Relaxed structures from a DFT study of interstitial W in CeO2 (Fm-3m)

They can include metastable forms and reference structures, such as a clean host or a free molecule. Learned potentials proposed many of the starting structures, and made any amorphous part.

A periodic cell (Ce39O78W, charge +5, atomic moments summing to 0.9 μB), relaxed in r2SCAN:
118
Lattice="-8.1565 5.4377 8.1565 -8.1565 -8.1565 5.4377 8.1565 5.4377 8.1565" pbc="T T T"
O -1.337 -1.365 1.341
Ce -2.641 -0.072 2.652
O -1.325 -1.381 4.044
O -4.074 -4.057 4.085
O -4.029 -1.296 4.069
O -1.444 1.324 4.051
O 1.313 1.361 4.056
O -4.382 1.616 4.459
Ce -2.691 -2.731 5.434
Ce 0.033 -0.019 5.415
Ce 2.707 2.718 5.425
Ce -5.449 -5.364 5.486
Ce -5.383 -0.23 5.502
Ce -2.502 2.667 5.502
O -6.421 1.621 6.496
O -4.358 3.778 6.514
O -6.791 -6.78 6.779
O -4.096 -4.09 6.809
O -6.81 -4.045 6.813
O -4.079 -1.446 6.812
O -1.348 -1.361 6.781
O -1.234 1.365 6.795
O 1.413 1.366 6.787
O 1.322 4.077 6.812
O 4.04 4.073 6.796
O -6.827 -1.294 6.85
O -1.432 4.097 6.862
O -3.912 1.265 6.967
Ce -8.157 -5.437 8.141
Ce 2.718 5.392 8.126
Ce -5.454 -2.736 8.213
Ce -8.226 -0.078 8.229
Ce -2.696 -0.004 8.19
Ce 0.033 2.732 8.199
Ce -5.372 2.672 8.368
O -6.815 1.326 9.433
O -4.024 4.107 9.446
O -9.543 -4.092 9.538
O -6.818 -4.085 9.528
O -4.091 -4.067 9.524
O -9.533 -1.371 9.53
O -6.833 -1.38 9.545
O -4.103 -1.354 9.544
O -1.361 -1.339 9.505
O -9.526 1.345 9.532
O -1.357 1.405 9.537
O 1.363 1.378 9.519
O -6.777 4.084 9.475
O 1.382 4.087 9.547
O 4.105 4.063 9.51
O -4.078 1.374 9.631
O -1.314 4.136 9.569
Ce -8.155 -2.713 10.893
Ce -2.766 -2.676 10.88
Ce -5.438 -0.02 10.913
Ce -10.845 0.052 10.883
Ce -0.038 0.07 10.872
Ce -8.147 2.721 10.863
Ce -2.692 2.74 10.909
Ce 2.718 2.719 10.87
Ce -5.444 5.478 10.867
Ce 0.013 5.459 10.894
O -6.797 -1.365 12.226
O -1.348 -1.348 12.216
O 1.35 -1.268 12.242
O -9.508 1.366 12.224
O -6.795 1.366 12.194
O -1.354 1.376 12.25
O 1.352 1.413 12.245
O -6.777 4.086 12.198
O -4.072 4.09 12.199
O -4.129 6.8 12.229
O -1.447 6.783 12.227
O 1.337 7.025 12.222
O -12.207 -1.359 12.266
O -4.076 -1.36 12.264
O -9.511 -1.338 12.251
O -4.064 1.363 12.262
O -1.339 4.09 12.271
O 1.377 4.123 12.264
W 2.538 8.368 13.41
Ce -5.432 2.752 13.534
Ce 0.008 -2.708 13.568
Ce -8.181 0.012 13.553
Ce -2.68 -0.001 13.569
Ce -0.018 2.726 13.613
Ce -2.76 5.398 13.592
Ce -0.356 8.163 13.581
Ce -10.803 -2.653 13.674
O 1.366 9.502 14.757
O -6.807 -1.379 14.884
O -1.32 -1.396 14.919
O -9.53 1.381 14.935
O -6.831 1.389 14.917
O -4.06 1.369 14.905
O -6.809 4.087 14.925
O -4.095 4.068 14.936
O -4.043 6.795 14.943
O -4.033 -1.393 15.004
O -12.226 -1.341 14.956
O -9.513 -1.336 14.962
O -1.369 1.342 14.972
O -1.397 4.039 14.995
O -1.315 6.755 14.985
O -1.432 9.532 14.966
Ce -5.45 0.002 15.966
Ce -10.929 0.019 16.289
Ce -2.738 2.7 16.308
Ce -8.204 2.773 16.254
Ce -5.438 5.491 16.25
Ce -2.759 8.146 16.337
O -9.539 1.397 17.636
O -6.822 4.122 17.636
O -4.264 1.335 17.686
O -4.061 4.149 17.652
O -4.087 6.818 17.674
O -6.698 1.332 17.766
Ce -5.438 3.151 19.026

A periodic cell (Ce39O78W, charge +6), relaxed in r2SCAN:
118
Lattice="-8.1565 5.4377 8.1565 -8.1565 -8.1565 5.4377 8.1565 5.4377 8.1565" pbc="T T T"
O -1.327 -1.39 1.327
Ce -2.619 -0.093 2.619
O -1.327 -1.388 4.034
O -1.439 1.32 4.033
O -4.075 -4.067 4.078
O -4.036 -1.29 4.055
O 1.313 1.362 4.053
O -4.391 1.668 4.406
Ce -2.697 -2.739 5.427
Ce 0.043 -0.024 5.408
Ce 2.715 2.717 5.43
W -5.5 2.813 5.368
Ce -5.446 -5.377 5.47
Ce -5.416 -0.304 5.465
Ce -2.397 2.697 5.461
O -6.466 1.681 6.487
O -4.382 3.774 6.5
O -6.772 -6.783 6.767
O -4.097 -4.087 6.804
O -6.807 -4.043 6.806
O -4.092 -1.441 6.798
O -6.836 -1.282 6.842
O -1.372 -1.341 6.762
O -1.247 1.375 6.785
O 1.411 1.362 6.785
O 1.316 4.071 6.814
O 4.032 4.068 6.791
O -3.994 1.302 6.881
O -1.436 4.106 6.853
Ce -8.133 -5.444 8.112
Ce 2.72 5.374 8.126
Ce -5.446 -2.742 8.216
Ce -8.248 -0.102 8.248
Ce -2.731 0.026 8.158
Ce 0.04 2.729 8.206
Ce -5.404 2.697 8.473
O -6.822 1.323 9.45
O -4.025 4.114 9.446
O -9.461 -4.104 9.532
O -6.771 -4.087 9.523
O -4.05 -4.061 9.519
O -9.543 -1.391 9.548
O -6.835 -1.382 9.544
O -4.111 -1.34 9.533
O -1.392 -1.318 9.468
O -9.533 1.326 9.536
O 1.357 1.343 9.509
O -1.368 1.41 9.517
O -6.772 4.074 9.541
O 1.392 4.072 9.547
O 4.116 4.053 9.499
O -4.081 1.38 9.612
O -1.31 4.139 9.569
Ce -8.128 -2.708 10.897
Ce -2.758 -2.669 10.868
Ce -10.852 0.034 10.884
Ce -5.432 -0.032 10.924
Ce -0.041 0.05 10.856
Ce -8.161 2.709 10.884
Ce -2.674 2.739 10.912
Ce 2.717 2.688 10.853
Ce -5.438 5.494 10.885
Ce 0.029 5.455 10.912
O -6.785 -1.37 12.223
O -1.34 -1.362 12.191
O -9.512 1.362 12.227
O -6.795 1.359 12.218
O -4.06 1.359 12.245
O -1.355 1.364 12.239
O 1.347 1.385 12.236
O -6.775 4.084 12.22
O -4.068 4.085 12.198
O -4.13 6.803 12.232
O -1.46 6.803 12.245
O 1.322 6.847 12.207
O -12.203 -1.395 12.261
O -4.069 -1.369 12.265
O -9.496 -1.337 12.266
O 1.379 4.045 12.265
O -1.337 4.087 12.28
Ce -5.429 2.748 13.535
Ce -8.178 0.013 13.557
Ce -2.672 -0.014 13.555
Ce -0.033 2.698 13.612
Ce -2.759 5.386 13.597
Ce -0.371 8.157 13.588
Ce -10.782 -2.629 13.69
O -6.789 -1.37 14.87
O -1.312 -1.411 14.9
O -4.077 1.34 14.883
O -9.537 1.393 14.926
O -6.825 4.089 14.918
O -4.108 4.05 14.936
O -4.034 6.779 14.944
O -1.452 9.51 14.941
O 1.333 9.558 14.875
O -4.03 -1.404 15.012
O -12.205 -1.334 14.962
O -9.494 -1.322 14.977
O -1.376 1.32 14.963
O -6.829 1.385 14.976
O -1.404 4.027 15.008
O -1.291 6.745 14.984
Ce -5.441 -0.015 15.937
Ce -8.239 2.805 16.223
Ce -5.439 5.472 16.249
Ce -10.925 0.026 16.287
Ce -2.752 2.682 16.322
Ce -2.759 8.132 16.334
O -9.47 1.408 17.635
O -6.84 4.042 17.625
O -4.123 1.38 17.664
O -4.083 4.159 17.66
O -4.092 6.811 17.666
O -6.566 1.135 17.88
Ce -5.441 3.103 19.02
O -6.793 4.174 20.373
Ce -8.125 2.714 21.704

A periodic cell (Ce20O40W, charge +6), relaxed in r2SCAN:
61
Lattice="-2.7188 5.4377 8.1565 8.1565 5.4377 2.7188 -8.1565 5.4377 -2.7188" pbc="T T T"
O -6.817 6.753 -1.392
Ce -2.694 2.721 -0.496
Ce -5.4 5.469 -0.085
Ce -2.727 8.262 -0.098
O -3.924 4.14 1.322
O -6.684 6.784 1.341
O 1.391 6.786 1.339
O -1.31 6.942 1.301
O -4.051 6.952 1.302
O 1.41 9.519 1.263
O -4.091 9.666 1.332
O -1.317 9.661 1.278
O -1.534 4.11 1.377
O 1.353 4.075 1.369
Ce 0.086 8.218 2.626
Ce 2.702 5.437 2.669
Ce -2.697 5.97 2.656
Ce -5.457 8.226 2.741
Ce 0.27 2.646 2.768
Ce -2.68 10.735 2.793
O -1.556 3.736 3.773
O 1.377 6.771 4.03
O -1.313 9.424 4.046
O -9.512 9.492 3.964
O -6.789 9.55 4.045
O 1.407 9.535 3.994
O -3.97 12.238 4.04
O 1.332 4.092 4.09
O -4.078 6.809 4.087
O -1.293 6.765 4.071
O -4.052 9.492 4.084
O -1.29 12.101 4.179
O 4.218 7.16 4.26
O 6.596 7.139 4.399
W 5.38 8.511 5.103
Ce 0.016 5.42 5.44
Ce 2.403 8.125 5.415
Ce -5.413 10.935 5.379
Ce 0.018 10.885 5.424
Ce -2.616 8.176 5.45
Ce -2.71 13.456 5.546
O 4.201 9.305 6.455
O -6.772 9.545 6.705
O -4.019 9.535 6.746
O -4.039 6.76 6.774
O -1.337 6.768 6.777
O 1.317 6.781 6.767
O -1.339 9.511 6.806
O 1.37 9.521 6.788
O -4.085 12.209 6.801
O -1.362 12.199 6.85
O -6.803 12.265 6.756
O 1.375 12.251 6.775
Ce -2.656 5.385 8.059
Ce 2.7 10.848 8.083
Ce -2.678 10.889 8.148
Ce -0.005 13.586 8.082
Ce -0.017 8.159 8.156
O 4.071 9.51 9.368
O 1.35 9.55 9.472
O 1.378 12.207 9.454

A periodic cell (Ce20O40W, charge +5, atomic moments summing to 0.9 μB), relaxed in r2SCAN:
61
Lattice="-2.7188 5.4377 8.1565 8.1565 5.4377 2.7188 -8.1565 5.4377 -2.7188" pbc="T T T"
O -6.773 6.775 -1.369
O -4.091 4.065 -1.316
Ce -2.734 2.621 -0.156
Ce -2.81 8.171 -0.063
Ce -0.032 0.04 0.015
Ce -5.456 5.417 -0.038
Ce 0.003 5.412 0.018
O 1.338 4.09 1.334
O -4.147 6.788 1.318
O -1.368 6.805 1.312
O 1.342 6.804 1.348
O -4.14 9.455 1.332
O -1.387 9.487 1.313
O -6.831 6.77 1.364
O 1.344 9.538 1.351
O -3.928 3.837 1.575
O -1.508 3.899 1.591
Ce -2.758 10.697 2.631
Ce 0.244 2.691 2.695
Ce 2.701 5.452 2.705
Ce -2.753 5.888 2.715
Ce 0.012 8.199 2.663
Ce -5.53 8.197 2.756
O -1.525 12.473 3.891
O -1.536 4.059 4.002
O 4.057 6.753 4.025
O 1.362 9.528 4.026
O 1.298 4.092 4.115
O 1.271 6.777 4.05
O 6.707 6.824 4.106
O -4.136 6.889 4.085
O -1.385 6.887 4.087
O -9.54 9.543 4.109
O -6.85 9.518 4.111
O -4.128 9.599 4.102
O -1.36 9.598 4.066
Ce 2.456 8.105 5.37
Ce -0.012 10.879 5.437
Ce -0.049 5.453 5.466
Ce -2.716 8.224 5.481
Ce -5.491 10.842 5.461
W 5.452 8.396 5.656
Ce -2.754 13.59 5.792
O 4.226 7.036 6.538
O 4.227 9.492 6.699
O -4.081 6.772 6.757
O -1.375 6.816 6.797
O 1.349 6.756 6.786
O -1.362 9.537 6.797
O 1.348 9.52 6.76
O -6.824 12.211 6.768
O -4.134 12.195 6.78
O -1.381 12.203 6.818
O 1.32 12.225 6.783
O -4.078 9.507 6.864
Ce -0.006 8.155 8.129
Ce 2.671 10.88 8.13
Ce -0.011 13.588 8.176
O 1.325 9.513 9.476
O 4.006 9.535 9.516
O 1.345 12.198 9.452

A periodic cell (Ce20O40W, charge +6), relaxed in HSE06:
61
Lattice="-2.7188 5.4377 8.1565 8.1565 5.4377 2.7188 -8.1565 5.4377 -2.7188" pbc="T T T"
O -6.731 6.697 -1.332
Ce -5.346 5.347 -0.101
Ce -2.713 2.657 -0.023
Ce -2.739 8.181 0.014
Ce -0.078 5.373 0.053
O -4.049 4.047 1.261
O 1.347 4 1.318
O -4.172 6.748 1.348
O 1.299 6.705 1.282
O -1.446 6.796 1.344
O 1.393 9.429 1.31
O -1.317 9.525 1.328
O -1.364 4.075 1.391
O 4.022 4.073 1.396
O -4.024 9.488 1.399
O 4.032 6.776 1.497
O -7.108 7.147 1.731
Ce 0.007 2.625 2.321
Ce -2.757 5.485 2.643
Ce -0.054 8.197 2.631
W -8.247 8.33 2.58
Ce -2.662 10.931 2.724
Ce 2.691 5.365 2.791
Ce -5.141 8.155 2.761
O -7.133 9.144 3.8
O 6.832 6.758 3.939
O -9.585 9.619 3.886
O -1.358 6.784 4.033
O -3.981 6.857 4.027
O 1.378 6.952 4.028
O 1.4 9.665 4.01
O -1.375 12.331 3.975
O 1.314 4.146 4.125
O 4.113 6.755 4.138
O -1.361 9.484 4.077
O -4.139 9.571 4.136
O -4.137 12.271 4.088
O -1.135 3.905 4.204
Ce 2.786 8.17 5.344
Ce -0.004 5.881 5.417
Ce -3.079 13.621 5.391
Ce -2.763 8.199 5.482
Ce 0.038 10.586 5.455
Ce -5.379 10.913 5.504
O -1.001 12.607 6.426
O -4.079 6.774 6.728
O 1.36 9.35 6.749
O -6.774 9.5 6.692
O 4.121 9.571 6.716
O 1.384 6.673 6.824
O -1.35 6.968 6.811
O -1.382 9.684 6.817
O -6.713 12.224 6.803
O -3.995 12.197 6.794
O -4.087 9.496 6.852
O 1.448 12.072 6.966
Ce 0.078 8.161 8.207
Ce 2.681 10.903 8.157
Ce 0.022 13.469 8.43
O 3.989 9.483 9.502
Ce 5.463 10.802 10.756

A periodic cell (Ce20O40W, charge +5, net moment 1 μB), relaxed in HSE06:
61
Lattice="-2.7188 5.4377 8.1565 8.1565 5.4377 2.7188 -8.1565 5.4377 -2.7188" pbc="T T T"
O -6.736 6.725 -1.323
Ce -5.358 5.355 -0.092
Ce -2.715 2.664 -0.023
Ce -0.056 5.391 0.029
Ce -2.747 8.166 0.025
O -4.042 4.048 1.281
O 1.373 4.04 1.32
O -1.353 4.078 1.346
O -4.165 6.743 1.346
O 1.304 6.737 1.268
O -1.342 9.523 1.337
O 1.375 9.464 1.281
O 4.041 4.062 1.397
O -1.429 6.795 1.353
O -4.071 9.492 1.395
O 4.025 6.772 1.492
O -7.095 7.05 1.764
Ce 0.013 2.671 2.394
W -8.317 8.37 2.528
Ce -0.032 8.209 2.627
Ce -2.732 5.469 2.67
Ce -2.695 10.914 2.716
Ce 2.704 5.38 2.756
Ce -5.229 8.112 2.777
O -7.079 9.168 3.802
O -9.521 9.493 3.865
O -3.955 6.828 4.037
O 6.829 6.751 3.973
O -1.329 6.872 4.046
O 1.395 6.897 4.019
O 1.406 9.61 4.004
O -1.373 12.471 4.022
O 1.211 4.051 4.094
O 4.115 6.758 4.129
O -4.138 9.543 4.127
O -1.365 9.565 4.063
O -4.127 12.238 4.075
O -1.226 4.065 4.164
Ce 0.002 5.874 5.407
Ce 2.783 8.171 5.355
Ce -3.033 13.61 5.394
Ce -2.755 8.21 5.465
Ce 0.05 10.628 5.467
Ce -5.389 10.895 5.486
O -0.973 12.485 6.461
O -6.779 9.501 6.705
O 4.088 9.543 6.722
O 1.384 6.703 6.814
O -4.072 6.787 6.752
O -1.359 6.897 6.813
O 1.353 9.37 6.761
O -4.088 9.505 6.825
O -1.382 9.614 6.817
O -6.731 12.219 6.798
O -4.019 12.195 6.797
O 1.523 12.1 6.994
Ce 0.059 8.158 8.203
Ce 2.709 10.887 8.175
Ce 0.03 13.489 8.335
O 4.027 9.496 9.53
Ce 5.449 10.823 10.795

A periodic cell (Ce20O40W, charge +4, net moment 2 μB), relaxed in HSE06:
61
Lattice="-2.7188 5.4377 8.1565 8.1565 5.4377 2.7188 -8.1565 5.4377 -2.7188" pbc="T T T"
O -4.086 4.099 -1.357
O -6.766 6.777 -1.351
O -4.066 6.794 -1.347
Ce -2.72 2.714 -0.003
Ce -5.421 5.44 0.002
Ce -2.718 8.16 -0.004
O -4.062 4.081 1.343
O -1.373 6.793 1.341
O 1.328 6.777 1.345
O -1.362 9.52 1.34
O -1.351 4.098 1.351
O 1.383 4.086 1.361
O 4.08 4.083 1.374
O -4.072 6.776 1.365
O 4.067 6.777 1.376
O -4.059 9.534 1.368
O 1.336 9.525 1.351
O -6.922 6.932 1.5
Ce 0.021 2.714 2.497
Ce -2.715 5.432 2.699
Ce 2.727 5.422 2.731
W -8.156 8.157 2.716
Ce -5.218 8.159 2.738
Ce -0.041 8.156 2.673
Ce -2.702 10.89 2.708
O -6.941 9.379 3.95
O -9.414 9.404 3.954
O -4.082 6.787 4.099
O -1.378 6.791 4.056
O 1.377 6.806 4.057
O 4.095 6.79 4.074
O 6.81 6.778 4.056
O -4.09 9.534 4.107
O -1.378 9.505 4.057
O 1.379 9.521 4.056
O -4.074 12.225 4.051
O -1.215 3.941 4.201
O 1.258 3.967 4.197
O -1.238 12.345 4.177
Ce 0 5.669 5.435
Ce 2.761 8.157 5.393
Ce 0.001 10.642 5.435
Ce -2.94 13.597 5.414
Ce -2.76 8.157 5.476
Ce -5.442 10.87 5.452
O -1.233 12.37 6.65
O 1.239 12.344 6.693
O -4.095 6.791 6.796
O -1.377 6.806 6.812
O 1.378 6.791 6.814
O -4.093 9.518 6.807
O -1.379 9.521 6.813
O 1.378 9.505 6.812
O 4.09 9.535 6.763
O -4.085 12.213 6.786
Ce -2.736 10.879 8.148
Ce 0.042 8.156 8.195
Ce 2.703 10.89 8.162
Ce -0.021 13.589 8.375
O 4.059 9.534 9.5
Ce 5.429 10.858 10.856

A periodic cell (Ce20O40W, charge +3, net moment 1 μB), relaxed in HSE06:
61
Lattice="-2.7188 5.4377 8.1565 8.1565 5.4377 2.7188 -8.1565 5.4377 -2.7188" pbc="T T T"
O -6.765 6.778 -1.357
O -4.081 4.101 -1.349
O -4.073 6.796 -1.348
Ce -2.719 2.717 -0.003
Ce -5.427 5.445 0.007
Ce -2.719 8.156 -0.003
O -1.356 4.101 1.343
O -1.366 6.796 1.342
O -1.363 9.517 1.342
O -4.064 4.078 1.351
O 1.39 4.093 1.359
O 4.082 4.079 1.371
O -4.065 6.772 1.36
O 1.328 6.778 1.352
O 4.074 6.773 1.373
O -4.062 9.538 1.361
O 1.33 9.531 1.353
O -6.902 6.902 1.476
Ce 0.016 2.718 2.547
Ce -2.709 5.428 2.705
Ce 2.728 5.426 2.728
W -8.156 8.156 2.715
Ce -5.269 8.156 2.732
Ce -0.032 8.156 2.671
Ce -2.707 10.886 2.707
O -9.416 9.414 3.96
O -6.917 9.409 3.969
O -4.075 12.218 4.045
O -4.081 6.781 4.105
O -1.377 6.803 4.056
O 1.379 6.806 4.057
O 4.093 6.795 4.072
O 6.802 6.774 4.059
O -4.083 9.533 4.107
O -1.378 9.505 4.056
O 1.379 9.508 4.058
O -1.239 3.972 4.181
O 1.259 3.977 4.19
O -1.244 12.335 4.176
Ce 0 5.667 5.435
Ce 2.764 8.156 5.402
Ce 0 10.644 5.435
Ce -5.447 10.866 5.446
Ce -2.888 13.594 5.418
Ce -2.764 8.155 5.468
O -1.253 12.34 6.674
O 1.245 12.335 6.694
O -4.093 6.794 6.798
O -1.378 6.806 6.812
O 1.378 6.803 6.814
O -4.092 9.515 6.8
O -1.38 9.509 6.813
O 1.378 9.505 6.813
O 4.083 9.534 6.763
O -4.092 12.21 6.791
Ce -2.73 10.884 8.144
Ce 0.033 8.156 8.198
Ce 2.707 10.886 8.162
Ce -0.016 13.593 8.323
O 4.062 9.538 9.509
Ce 5.429 10.862 10.861

A periodic cell (Ce20O40W, charge +2), relaxed in HSE06:
61
Lattice="-2.7188 5.4377 8.1565 8.1565 5.4377 2.7188 -8.1565 5.4377 -2.7188" pbc="T T T"
O -6.77 6.776 -1.365
O -4.083 4.102 -1.339
O -4.075 6.796 -1.348
Ce -2.716 2.718 -0.002
Ce -5.434 5.455 0.014
Ce -2.719 8.156 -0.003
O -1.355 4.104 1.333
O -1.362 6.797 1.342
O -1.362 9.515 1.343
O -4.065 4.077 1.353
O 1.388 4.097 1.353
O 4.081 4.078 1.371
O -4.055 6.771 1.362
O 1.332 6.778 1.359
O 4.073 6.771 1.38
O -4.054 9.54 1.362
O 1.333 9.534 1.359
O -6.884 6.891 1.456
Ce 0.015 2.718 2.559
Ce -2.701 5.42 2.712
Ce 2.723 5.42 2.735
W -8.156 8.155 2.718
Ce -5.284 8.156 2.731
Ce -0.029 8.155 2.684
Ce -2.701 10.891 2.712
O -9.431 9.421 3.976
O -6.896 9.421 3.989
O -4.08 12.214 4.047
O -4.075 6.777 4.102
O -1.378 6.804 4.051
O 1.385 6.804 4.056
O 4.092 6.797 4.072
O 6.802 6.77 4.052
O -4.075 9.534 4.103
O -1.378 9.508 4.051
O 1.384 9.508 4.057
O -1.259 3.982 4.162
O 1.272 3.982 4.175
O -1.26 12.33 4.161
Ce 0.001 5.594 5.435
Ce 2.752 8.154 5.407
Ce 0 10.719 5.435
Ce -5.455 10.86 5.438
Ce -2.875 13.593 5.42
Ce -2.751 8.156 5.464
O -1.274 12.329 6.695
O 1.261 12.327 6.709
O -4.093 6.796 6.796
O -1.384 6.804 6.812
O 1.378 6.804 6.819
O -4.093 9.515 6.796
O -1.384 9.508 6.813
O 1.378 9.508 6.819
O 4.076 9.535 6.766
O -4.102 12.208 6.79
Ce -2.724 10.889 8.136
Ce 0.029 8.155 8.187
Ce 2.703 10.89 8.158
Ce -0.015 13.593 8.305
O 4.055 9.541 9.509
Ce 5.434 10.86 10.855

A periodic cell (Ce20O40W, charge +6), relaxed in DD-RSH-CAM:
61
Lattice="-2.7188 5.4377 8.1565 8.1565 5.4377 2.7188 -8.1565 5.4377 -2.7188" pbc="T T T"
O -6.74 6.679 -1.33
Ce -5.344 5.334 -0.114
Ce -2.716 2.652 -0.024
Ce -2.733 8.192 0.009
Ce -0.082 5.357 0.067
O -4.047 4.024 1.266
O 1.349 3.977 1.328
O 1.309 6.685 1.284
O -1.446 6.822 1.334
O 1.388 9.408 1.311
O -1.315 9.555 1.336
O -1.356 4.09 1.399
O 4.032 4.106 1.38
O -4.175 6.73 1.358
O -4.023 9.463 1.38
O 4.043 6.797 1.492
O -7.109 7.175 1.723
Ce -0.001 2.61 2.325
Ce -2.772 5.505 2.635
Ce -0.065 8.194 2.633
W -8.223 8.326 2.606
Ce -2.651 10.932 2.722
Ce 2.693 5.366 2.8
Ce -5.125 8.173 2.753
O -7.124 9.137 3.814
O 6.824 6.786 3.93
O -9.57 9.661 3.881
O -1.367 6.749 4.023
O -3.993 6.877 4.03
O 1.372 6.974 4.035
O 1.402 9.692 4.008
O -1.375 12.271 3.96
O 4.104 6.727 4.134
O -1.35 9.445 4.088
O -4.133 9.592 4.123
O -4.142 12.298 4.084
O -1.115 3.856 4.214
O 1.329 4.185 4.153
Ce 2.786 8.168 5.336
Ce -0.006 5.88 5.419
Ce -3.073 13.626 5.387
Ce -2.766 8.195 5.486
Ce 0.037 10.584 5.456
Ce -5.37 10.929 5.504
O -1.017 12.638 6.419
O -4.082 6.738 6.718
O 1.351 9.333 6.739
O -6.785 9.52 6.691
O 4.121 9.59 6.731
O 1.38 6.657 6.836
O -1.35 6.994 6.804
O -1.393 9.714 6.82
O -3.99 12.174 6.776
O -6.714 12.253 6.808
O -4.094 9.466 6.852
O 1.41 12.056 6.952
Ce 0.083 8.162 8.212
Ce 2.672 10.905 8.155
Ce 0.024 13.459 8.445
O 4.004 9.453 9.511
Ce 5.463 10.802 10.748

A periodic cell (Ce20O40W, charge +5, net moment 1 μB), relaxed in DD-RSH-CAM:
61
Lattice="-2.7188 5.4377 8.1565 8.1565 5.4377 2.7188 -8.1565 5.4377 -2.7188" pbc="T T T"
O -6.739 6.72 -1.313
Ce -5.35 5.341 -0.101
Ce -2.713 2.656 -0.022
Ce -0.059 5.372 0.039
Ce -2.749 8.172 0.03
O -4.029 4.034 1.293
O 1.385 4.029 1.324
O -1.337 4.083 1.344
O 1.302 6.731 1.262
O 1.372 9.455 1.273
O 4.055 4.081 1.387
O -4.171 6.728 1.352
O -1.437 6.804 1.353
O -4.078 9.478 1.388
O -1.345 9.533 1.351
O 4.024 6.785 1.495
O -7.107 7.054 1.769
Ce 0.015 2.667 2.388
W -8.318 8.376 2.528
Ce -0.037 8.212 2.625
Ce -2.738 5.482 2.669
Ce -2.694 10.916 2.712
Ce 2.708 5.382 2.753
Ce -5.227 8.105 2.784
O -7.082 9.167 3.794
O -9.525 9.5 3.863
O -3.95 6.835 4.032
O 6.828 6.76 3.965
O -1.327 6.878 4.044
O 1.398 6.9 4.024
O 1.413 9.613 3.998
O -1.386 12.477 4.001
O 1.208 4.055 4.086
O 4.115 6.745 4.128
O -4.137 9.549 4.122
O -1.358 9.567 4.073
O -4.13 12.246 4.071
O -1.228 4.076 4.166
Ce -0.003 5.881 5.407
Ce 2.79 8.169 5.351
Ce -3.032 13.609 5.391
Ce -2.76 8.211 5.468
Ce 0.055 10.626 5.471
Ce -5.379 10.908 5.489
O -0.968 12.488 6.451
O -4.08 6.766 6.743
O -6.788 9.514 6.708
O 4.081 9.549 6.743
O 1.382 6.699 6.819
O -1.362 6.904 6.815
O 1.343 9.365 6.753
O -4.096 9.485 6.823
O -1.392 9.623 6.821
O -6.729 12.237 6.801
O -4.015 12.177 6.783
O 1.527 12.102 7.001
Ce 0.066 8.16 8.207
Ce 2.709 10.889 8.179
Ce 0.034 13.481 8.336
O 4.041 9.471 9.551
Ce 5.445 10.818 10.796

A periodic cell (Ce20O40W, charge +4, net moment 2 μB), relaxed in DD-RSH-CAM:
61
Lattice="-2.7188 5.4377 8.1565 8.1565 5.4377 2.7188 -8.1565 5.4377 -2.7188" pbc="T T T"
O -4.093 4.102 -1.353
O -6.765 6.775 -1.351
O -4.066 6.797 -1.343
Ce -2.72 2.713 -0.003
Ce -5.416 5.434 0
Ce -0.022 5.436 -0.006
Ce -2.718 8.161 -0.004
O -4.059 4.077 1.344
O -1.345 4.101 1.347
O -1.372 6.797 1.337
O 1.327 6.774 1.345
O -1.362 9.521 1.337
O 1.385 4.086 1.36
O 4.08 4.083 1.377
O -4.069 6.773 1.371
O 4.062 6.778 1.378
O -4.057 9.533 1.372
O 1.334 9.525 1.352
O -6.92 6.932 1.498
Ce 0.027 2.714 2.499
Ce -2.716 5.438 2.693
Ce 2.733 5.427 2.731
W -8.156 8.156 2.716
Ce -5.22 8.159 2.744
Ce -0.048 8.156 2.67
Ce -2.703 10.886 2.703
O -9.417 9.407 3.957
O -6.939 9.379 3.952
O -4.074 12.225 4.05
O -4.082 6.787 4.1
O -1.38 6.792 4.054
O 1.379 6.808 4.055
O 4.098 6.79 4.074
O 6.814 6.778 4.053
O -4.09 9.537 4.107
O -1.38 9.503 4.056
O 1.38 9.52 4.055
O -1.217 3.941 4.199
O 1.261 3.969 4.194
O -1.241 12.342 4.174
Ce 0 5.673 5.435
Ce 2.764 8.156 5.385
Ce 0 10.639 5.435
Ce -2.937 13.596 5.408
Ce -2.763 8.156 5.484
Ce -5.44 10.877 5.457
O 1.241 12.342 6.696
O -1.235 12.371 6.652
O -4.098 6.791 6.796
O -1.378 6.808 6.815
O 1.381 6.792 6.816
O -4.097 9.514 6.807
O -1.381 9.52 6.815
O 1.38 9.503 6.813
O 4.089 9.537 6.763
O -4.088 12.21 6.779
Ce 0.05 8.156 8.198
Ce 2.704 10.885 8.167
Ce -0.027 13.59 8.373
O 4.057 9.533 9.496
Ce 5.424 10.863 10.858

A periodic cell (Ce20O40W, charge +3, net moment 1 μB), relaxed in DD-RSH-CAM:
61
Lattice="-2.7188 5.4377 8.1565 8.1565 5.4377 2.7188 -8.1565 5.4377 -2.7188" pbc="T T T"
O -6.766 6.78 -1.355
O -4.086 4.101 -1.349
O -4.073 6.798 -1.346
Ce -2.719 2.717 -0.003
Ce -5.425 5.439 0.003
Ce -2.718 8.157 -0.003
O -1.35 4.101 1.343
O -1.365 6.798 1.34
O 1.328 6.78 1.35
O -1.363 9.516 1.341
O -4.061 4.076 1.351
O 1.389 4.09 1.362
O 4.082 4.078 1.373
O -4.065 6.773 1.365
O 4.07 6.775 1.372
O -4.063 9.536 1.365
O 1.33 9.529 1.35
O -6.898 6.898 1.473
Ce 0.021 2.718 2.557
Ce -2.713 5.434 2.703
Ce 2.731 5.431 2.725
W -8.156 8.156 2.715
Ce -5.278 8.156 2.737
Ce -0.035 8.156 2.666
Ce -2.71 10.882 2.704
O -9.42 9.418 3.963
O -6.913 9.413 3.974
O -4.072 12.221 4.046
O -4.084 6.783 4.104
O -1.376 6.803 4.057
O 1.378 6.806 4.059
O 4.095 6.795 4.072
O 6.807 6.775 4.059
O -4.085 9.531 4.106
O -1.376 9.505 4.057
O 1.378 9.508 4.059
O -1.243 3.976 4.177
O 1.263 3.981 4.187
O -1.248 12.331 4.172
Ce 0 5.67 5.434
Ce 2.769 8.155 5.399
Ce 0 10.641 5.435
Ce -5.444 10.871 5.448
Ce -2.879 13.594 5.413
Ce -2.768 8.155 5.47
O -1.257 12.336 6.677
O 1.247 12.331 6.698
O -4.094 6.795 6.798
O -1.377 6.806 6.811
O 1.376 6.803 6.813
O -4.094 9.513 6.8
O -1.378 9.509 6.811
O 1.376 9.505 6.812
O 4.085 9.532 6.764
O -4.092 12.21 6.786
Ce -2.733 10.879 8.147
Ce 0.036 8.156 8.202
Ce 2.71 10.881 8.165
Ce -0.021 13.593 8.315
O 4.063 9.536 9.504
Ce 5.426 10.867 10.864
